Crystal record: KAuCl4 (I4/mcm)

The starting structure is that of KAgF4 (I4/mcm), with F replaced by Cl and Ag replaced by Au.

Structure relaxed by LDA in the program GPAW. Also run on that structure: the hybrid HSE06@PBE (GPAW). Relaxed separately: the machine-learned potential PET-OMAD-S+D3(BJ).

Computing times, on virtual CPUs of a shared server
Method | k-points | One run
LDA (GPAW) | 5×5×5 | 6.8 min on 2 CPUs
HSE06@PBE (GPAW) | 3×3×3 | 5.2 min on 4 CPUs
PET-OMAD-S+D3(BJ) | n/a | under 1 s on 1 CPU
One run is the wall time to compute the 12-atom cell from scratch, at fixed geometry with those k-points, plus any analysis of its bands, orbitals and charges, which differs between methods.

The HSE06@PBE k-mesh misses a band edge, which was reached by a step of 0.10 eV along the LDA bands.

{"space_group": "I4/mcm (No. 140)", "abc_angstrom": [7.082, 7.082, 12.35], "angles": [90, 90, 90], "sites": [["Cl", "16l", 0.3348, 0.1652, 0.1284], ["K", "4a", 0, 0, 0.25], ["Au", "4d", 0, 0.5, 0]]}

K has 8 Cl at 3.04 Å; Au has 4 Cl at 2.29 Å.

Property | Method and value
Band gap (eV) | LDA gives 1.32, HSE06@PBE gives 2.81
Formation energy (eV/atom) | LDA gives −1.059, PET-OMAD-S+D3(BJ) gives −0.986
Volume per atom (Å³) | LDA gives 25.81, PET-OMAD-S+D3(BJ) gives 26.51
Bulk modulus (GPa) | LDA gives 22
Harmonic-mean electron mass (m_e) | LDA gives 0.724
Shear modulus (GPa) | LDA gives 3
Highest TO phonon at Γ (cm⁻¹) | LDA gives 352, PET-OMAD-S+D3(BJ) gives 348

In LDA the gap is indirect; the valence edge is mainly Cl p; the conduction edge is mainly Au d and Cl p.

At 0 K, LDA finds no imaginary vibration at the zone centre, though PET-OMAD-S+D3(BJ) finds almost no stiffness against one strain.